Relaxed structures: Ba2BiSbO6

In Ba2BiSbO6, one Bi atom in 4 was replaced by Zn, Ge or Hf. All runs used one cell of 40 atoms, in which the atoms and the lattice relaxed.

Ba2BiSbO6 (C2/m), relaxed in r2SCAN+rVV10:
{"group": "C2/m", "cell": {"a": 10.43, "b": 6.018, "c": 6.076, "beta": 125.35}, "sites": [["Ba", "4i", 0.249, 0, 0.7462], ["Bi", "2a", 0, 0, 0], ["O", "4i", 0.231, 0.5, 0.7866], ["O", "8j", 0.0296, 0.2664, 0.2999], ["Sb", "2d", 0, 0.5, 0.5]]}

Zn substituting for Bi in Ba2BiSbO6 (C2/m), 1 in 4, relaxed in r2SCAN:
{"group": "C2/m", "cell": {"a": 11.998, "b": 11.97, "c": 10.35, "beta": 125.41}, "sites": [["Ba", "4i", 0.1193, 0, 0.7575], ["Ba", "4i", 0.139, 0.5, 0.7604], ["Ba", "8j", 0.1209, 0.2411, 0.2414], ["Bi", "2b", 0, 0.5, 0], ["Bi", "4h", 0, 0.2505, 0.5], ["O", "4i", 0.1161, 0.5, 0.2679], ["O", "4i", 0.1175, 0, 0.2559], ["O", "8j", 0.1191, 0.2529, 0.766], ["O", "8j", 0.1353, 0.1307, 0.0087], ["O", "8j", 0.1387, 0.1171, 0.5095], ["O", "8j", 0.1418, 0.3675, 0.0175], ["O", "8j", 0.1428, 0.3824, 0.5208], ["Sb", "4e", 0.25, 0.25, 0], ["Sb", "4i", 0.2488, 0, 0.4956], ["Zn", "2a", 0, 0, 0]]}

Zn substituting for Bi in Ba2BiSbO6 (C2/m), 1 in 4, relaxed in PBEsol:
{"group": "C2/m", "cell": {"a": 11.984, "b": 11.915, "c": 10.304, "beta": 125.46}, "sites": [["Ba", "4i", 0.1189, 0, 0.757], ["Ba", "4i", 0.1415, 0.5, 0.7627], ["Ba", "8j", 0.1212, 0.2405, 0.2408], ["Bi", "2b", 0, 0.5, 0], ["Bi", "4h", 0, 0.2509, 0.5], ["O", "4i", 0.1052, 0.5, 0.2682], ["O", "4i", 0.1105, 0, 0.2549], ["O", "8j", 0.1095, 0.2556, 0.7651], ["O", "8j", 0.1371, 0.13, 0.0136], ["O", "8j", 0.1432, 0.1176, 0.519], ["O", "8j", 0.1483, 0.3813, 0.5322], ["O", "8j", 0.1485, 0.368, 0.0299], ["Sb", "4e", 0.25, 0.25, 0], ["Sb", "4i", 0.2496, 0, 0.4961], ["Zn", "2a", 0, 0, 0]]}

Zn substituting for Bi in Ba2BiSbO6 (C2/m), 1 in 4, relaxed in r2SCAN+rVV10:
{"group": "C2/m", "cell": {"a": 11.956, "b": 11.925, "c": 10.313, "beta": 125.41}, "sites": [["Ba", "4i", 0.1195, 0, 0.7574], ["Ba", "4i", 0.1388, 0.5, 0.7604], ["Ba", "8j", 0.121, 0.2414, 0.2414], ["Bi", "2b", 0, 0.5, 0], ["Bi", "4h", 0, 0.2504, 0.5], ["O", "4i", 0.1157, 0.5, 0.2679], ["O", "4i", 0.1173, 0, 0.2557], ["O", "8j", 0.1186, 0.2532, 0.7657], ["O", "8j", 0.1349, 0.1305, 0.0086], ["O", "8j", 0.1389, 0.1172, 0.5102], ["O", "8j", 0.1422, 0.3675, 0.0182], ["O", "8j", 0.1427, 0.3822, 0.5209], ["Sb", "4e", 0.25, 0.25, 0], ["Sb", "4i", 0.2488, 0, 0.4955], ["Zn", "2a", 0, 0, 0]]}

Ge substituting for Bi in Ba2BiSbO6 (C2/m), 1 in 4, relaxed in r2SCAN:
40
Lattice="-3.5437 6.1199 4.9603 -3.4998 -6.0814 4.9444 10.4219 -0.0378 -0.0303" pbc="T T T"
O 1.527 0.186 0.948
O 4.093 -1.363 1.208
Ba 7.096 0.01 1.162
O 4.188 1.412 1.341
O -0.541 -1.558 1.428
O 9.404 1.668 1.369
Sb 3.402 -0.015 2.468
Sb -1.797 3.057 2.567
O 2.321 -1.381 3.38
O -2.473 -1.553 3.514
O 2.436 1.407 3.463
O 7.552 1.619 3.502
O -0.179 -3.209 3.647
Ba -0.055 0.04 3.645
Ba 5.12 3.014 3.609
O 4.875 -0.09 3.735
Ba 5.332 -3.356 3.831
O -0.345 2.837 3.893
O -2.596 4.491 3.902
Bi 1.685 -3.019 4.907
Bi 6.867 -0.001 4.912
Bi 1.653 3.078 4.94
Ge -3.429 5.616 5.067
O 3.767 3.383 5.96
Ba -1.892 -3.177 6.095
O -1.588 0.28 6.092
O 6.005 1.701 6.122
O 0.787 -1.453 6.23
O 3.547 -2.775 6.321
Ba 3.404 -0.007 6.338
Ba -1.751 2.99 6.253
O 1.041 1.447 6.474
O -4.353 -1.538 6.595
Sb 5.166 3.063 7.327
Sb -0.122 -0.015 7.376
O 4.186 1.691 8.294
O -1.173 -1.477 8.391
Ba -3.643 0.063 8.721
O -0.79 1.425 8.707
O 2.065 -0.081 9.066

Ge substituting for Bi in Ba2BiSbO6 (C2/m), 1 in 4, relaxed in PBEsol:
40
Lattice="-3.5076 6.0327 4.9398 -3.5003 -6.0304 4.9421 10.3661 -0.0063 -0.0323" pbc="T T T"
O 1.528 0.03 0.873
Ba 7 0.001 1.129
O -0.682 -1.555 1.298
O 4.248 1.379 1.303
O 4.295 -1.456 1.431
O -0.856 1.614 1.467
Sb 3.406 -0.01 2.507
Sb -1.769 3.006 2.521
O 7.648 -1.538 3.315
O 2.293 1.459 3.346
O 2.293 -1.38 3.449
Ba -0.068 0.008 3.538
O 7.495 1.63 3.454
Ba 5.116 2.989 3.617
Ba 5.253 -3.229 3.779
O -0.306 -2.895 3.793
O 4.776 0.111 3.919
O -0.42 2.998 3.973
Bi 1.675 -2.983 4.932
Bi 6.855 -0.002 4.913
Bi 1.67 3.009 4.928
Ge -3.507 5.629 4.947
O 3.762 3.026 5.887
O -1.441 0.127 5.951
Ba -1.91 -3.222 6.064
O 3.661 -2.871 6.068
Ba 3.411 -0.009 6.33
Ba -1.77 3.001 6.252
O -4.174 1.621 6.406
O -4.265 -1.556 6.542
O 0.996 -1.442 6.452
O 1.093 1.404 6.466
Sb 5.114 3.005 7.337
Sb -0.064 -0.003 7.357
O 4.181 1.629 8.394
O -1.005 -1.365 8.501
O -0.843 1.464 8.518
O 4.064 -1.542 8.561
Ba -3.653 0.005 8.723
O 1.83 0.012 8.989

Ge substituting for Bi in Ba2BiSbO6 (C2/m), 1 in 4, relaxed in r2SCAN+rVV10:
40
Lattice="-3.5289 6.0931 4.9416 -3.4857 -6.0477 4.9167 10.3744 -0.0373 -0.0335" pbc="T T T"
O 1.538 0.178 0.962
O 4.075 -1.361 1.19
Ba 7.045 0.01 1.153
O 4.185 1.407 1.34
O -0.555 -1.547 1.403
O 9.371 1.64 1.356
Sb 3.376 -0.018 2.447
Sb -1.784 3.04 2.549
O 2.3 -1.384 3.358
O -2.473 -1.54 3.502
O 2.432 1.401 3.46
O 7.501 1.626 3.477
O -0.181 -3.178 3.635
Ba -0.059 0.034 3.629
Ba 5.094 3.015 3.601
O 4.849 -0.124 3.717
Ba 5.296 -3.303 3.802
O -0.349 2.817 3.879
O -2.583 4.497 3.868
Bi 1.684 -2.998 4.883
Bi 6.834 -0.007 4.886
Bi 1.641 3.06 4.921
Ge -3.419 5.624 5.039
O 3.731 3.357 5.948
Ba -1.877 -3.145 6.068
O -1.576 0.276 6.06
O 5.965 1.686 6.105
O 0.794 -1.436 6.203
Ba -1.759 2.982 6.218
O 3.549 -2.748 6.257
Ba 3.391 0.01 6.298
O 1.038 1.451 6.448
O -4.305 -1.538 6.552
Sb -0.11 -0.007 7.348
Sb 5.134 3.05 7.302
O 4.164 1.679 8.289
O -1.16 -1.464 8.353
Ba -3.62 0.071 8.676
O -0.795 1.427 8.662
O 2.028 -0.073 9

Ge substituting for Bi in Ba2BiSbO6 (C2/m), 1 in 4, relaxed in HSE06:
40
Lattice="-3.5436 6.1162 4.9544 -3.4946 -6.0813 4.9465 10.4089 -0.0422 -0.0338" pbc="T T T"
O 1.515 0.206 0.937
O 4.069 -1.349 1.207
Ba 7.115 0 1.155
O 4.161 1.418 1.334
O -0.521 -1.553 1.455
Sb 3.395 -0.007 2.467
Sb -1.803 3.059 2.573
O 2.313 -1.362 3.379
O 2.42 1.416 3.446
O -2.449 -1.57 3.518
O 7.549 1.591 3.489
O -0.168 -3.243 3.628
Ba -0.056 0.045 3.648
Ba 5.113 2.995 3.595
O 4.86 -0.057 3.727
Ba 5.347 -3.41 3.829
O -0.348 2.818 3.89
O -2.584 4.453 3.941
Bi 1.674 -3.022 4.903
Bi 6.853 0.011 4.904
Bi 1.647 3.079 4.923
Ge -3.418 5.588 5.076
O 3.781 3.399 5.938
Ba -1.891 -3.182 6.092
O -1.601 0.297 6.095
O 6.005 1.714 6.081
O 0.752 -1.465 6.209
O 5.878 -4.395 6.303
Ba 3.393 -0.025 6.334
Ba -1.739 2.989 6.259
O 3.516 -2.767 6.363
O 1.043 1.427 6.466
O -4.373 -1.526 6.624
Sb 5.165 3.056 7.306
Sb -0.136 -0.02 7.361
O 4.181 1.678 8.239
O -1.187 -1.482 8.383
Ba -3.649 0.056 8.728
O -0.764 1.411 8.711
O 2.081 -0.103 9.073

Hf substituting for Bi in Ba2BiSbO6 (C2/m), 1 in 4, relaxed in r2SCAN:
{"group": "C2/m", "cell": {"a": 12.111, "b": 12.045, "c": 10.429, "beta": 125.28}, "sites": [["Ba", "4i", 0.1234, 0, 0.7487], ["Ba", "4i", 0.1316, 0.5, 0.7574], ["Ba", "8j", 0.1245, 0.2495, 0.2484], ["Bi", "2b", 0, 0.5, 0], ["Bi", "4h", 0, 0.2522, 0.5], ["Hf", "2a", 0, 0, 0], ["O", "4i", 0.1067, 0, 0.2481], ["O", "4i", 0.113, 0.5, 0.2757], ["O", "8j", 0.1117, 0.2553, 0.7664], ["O", "8j", 0.1306, 0.1234, 0.0151], ["O", "8j", 0.141, 0.1157, 0.5102], ["O", "8j", 0.1483, 0.3677, 0.0281], ["O", "8j", 0.1529, 0.3836, 0.537], ["Sb", "4e", 0.25, 0.25, 0], ["Sb", "4i", 0.2472, 0, 0.4913]]}

Hf substituting for Bi in Ba2BiSbO6 (C2/m), 1 in 4, relaxed in PBEsol:
{"group": "C2/m", "cell": {"a": 12.086, "b": 11.985, "c": 10.371, "beta": 125.23}, "sites": [["Ba", "4i", 0.1234, 0, 0.7481], ["Ba", "4i", 0.1346, 0.5, 0.7596], ["Ba", "8j", 0.1252, 0.2494, 0.2483], ["Bi", "2b", 0, 0.5, 0], ["Bi", "4h", 0, 0.2526, 0.5], ["Hf", "2a", 0, 0, 0], ["O", "4i", 0.1008, 0, 0.2477], ["O", "4i", 0.1052, 0.5, 0.2747], ["O", "8j", 0.1051, 0.2569, 0.7656], ["O", "8j", 0.1326, 0.1233, 0.02], ["O", "8j", 0.1447, 0.1164, 0.5187], ["O", "8j", 0.1526, 0.3687, 0.0368], ["O", "8j", 0.1572, 0.3826, 0.545], ["Sb", "4e", 0.25, 0.25, 0], ["Sb", "4i", 0.2476, 0, 0.4921]]}

Hf substituting for Bi in Ba2BiSbO6 (C2/m), 1 in 4, relaxed in r2SCAN+rVV10:
{"group": "C2/m", "cell": {"a": 12.079, "b": 11.999, "c": 10.392, "beta": 125.28}, "sites": [["Ba", "4i", 0.1234, 0, 0.7484], ["Ba", "4i", 0.1317, 0.5, 0.7575], ["Ba", "8j", 0.1246, 0.2498, 0.2485], ["Bi", "2b", 0, 0.5, 0], ["Bi", "4h", 0, 0.2522, 0.5], ["Hf", "2a", 0, 0, 0], ["O", "4i", 0.1058, 0, 0.2482], ["O", "4i", 0.1117, 0.5, 0.2754], ["O", "8j", 0.1106, 0.2557, 0.7664], ["O", "8j", 0.131, 0.1236, 0.0158], ["O", "8j", 0.1418, 0.1159, 0.5118], ["O", "8j", 0.1492, 0.3679, 0.0298], ["O", "8j", 0.1534, 0.3835, 0.538], ["Sb", "4e", 0.25, 0.25, 0], ["Sb", "4i", 0.2473, 0, 0.4915]]}
